Relaxed structures: Ga2Al2N3P

In Ga2Al2N3P, one P atom in 4 was replaced by Si, S or Se. All runs used one cell of 32 atoms, in which the atoms and the lattice relaxed.

Si substituting for P in Ga2Al2N3P (P3m1), 1 in 4, relaxed in PBEsol (VASP):
{"group": "P3m1", "cell": {"a": 6.528, "c": 11.195}, "sites": [["Al", "1a", 0, 0, 0.9865], ["Al", "1c", "2/3", "1/3", 0.2091], ["Al", "3d", 0.1682, 0.3363, 0.2027], ["Al", "3d", 0.5004, 0.0009, 0.9856], ["Ga", "1a", 0, 0, 0.5337], ["Ga", "1c", "2/3", "1/3", 0.7595], ["Ga", "3d", 0.0013, 0.5006, 0.5308], ["Ga", "3d", 0.1669, 0.3339, 0.7616], ["N", "1a", 0, 0, 0.8172], ["N", "1c", "2/3", "1/3", 0.0391], ["N", "1c", "2/3", "1/3", 0.5838], ["N", "3d", 0.1675, 0.335, 0.0345], ["N", "3d", 0.1676, 0.3352, 0.587], ["N", "3d", 0.5007, 0.0015, 0.817], ["P", "3d", 0.0013, 0.5007, 0.3166], ["Si", "1a", 0, 0, 0.3234]]}

S substituting for P in Ga2Al2N3P (P3m1), 1 in 4, relaxed in PBEsol (VASP):
{"group": "P3m1", "cell": {"a": 6.601, "c": 11.022}, "sites": [["Al", "1a", 0, 0, 0.9875], ["Al", "1c", "2/3", "1/3", 0.2075], ["Al", "3d", 0.1704, 0.3407, 0.2095], ["Al", "3d", 0.5002, 0.0005, 0.9885], ["Ga", "1a", 0, 0, 0.537], ["Ga", "1c", "2/3", "1/3", 0.7615], ["Ga", "3d", 0.1673, 0.3346, 0.7613], ["Ga", "3d", 0.5007, 0.0015, 0.5287], ["N", "1a", 0, 0, 0.8158], ["N", "1c", "2/3", "1/3", 0.0364], ["N", "1c", "2/3", "1/3", 0.5838], ["N", "3d", 0.0005, 0.5002, 0.8169], ["N", "3d", 0.166, 0.3319, 0.0385], ["N", "3d", 0.1669, 0.3339, 0.5823], ["P", "3d", 0.5018, 0.0035, 0.3146], ["S", "1a", 0, 0, 0.3096]]}

Se substituting for P in Ga2Al2N3P (P3m1), 1 in 4, relaxed in PBEsol (VASP):
{"group": "P3m1", "cell": {"a": 6.623, "c": 11.059}, "sites": [["Al", "1a", 0, 0, 0.9871], ["Al", "1c", "2/3", "1/3", 0.2073], ["Al", "3d", 0.1749, 0.3498, 0.2069], ["Al", "3d", 0.5006, 0.0011, 0.9877], ["Ga", "1a", 0, 0, 0.5437], ["Ga", "1c", "2/3", "1/3", 0.7609], ["Ga", "3d", 0.1678, 0.3356, 0.7621], ["Ga", "3d", 0.5006, 0.0011, 0.5288], ["N", "1a", 0, 0, 0.8154], ["N", "1c", "2/3", "1/3", 0.0363], ["N", "1c", "2/3", "1/3", 0.5836], ["N", "3d", 0.1662, 0.3324, 0.0368], ["N", "3d", 0.1675, 0.3351, 0.5838], ["N", "3d", 0.5, 0.0001, 0.8167], ["P", "3d", 0.502, 0.0039, 0.314], ["Se", "1a", 0, 0, 0.3152]]}
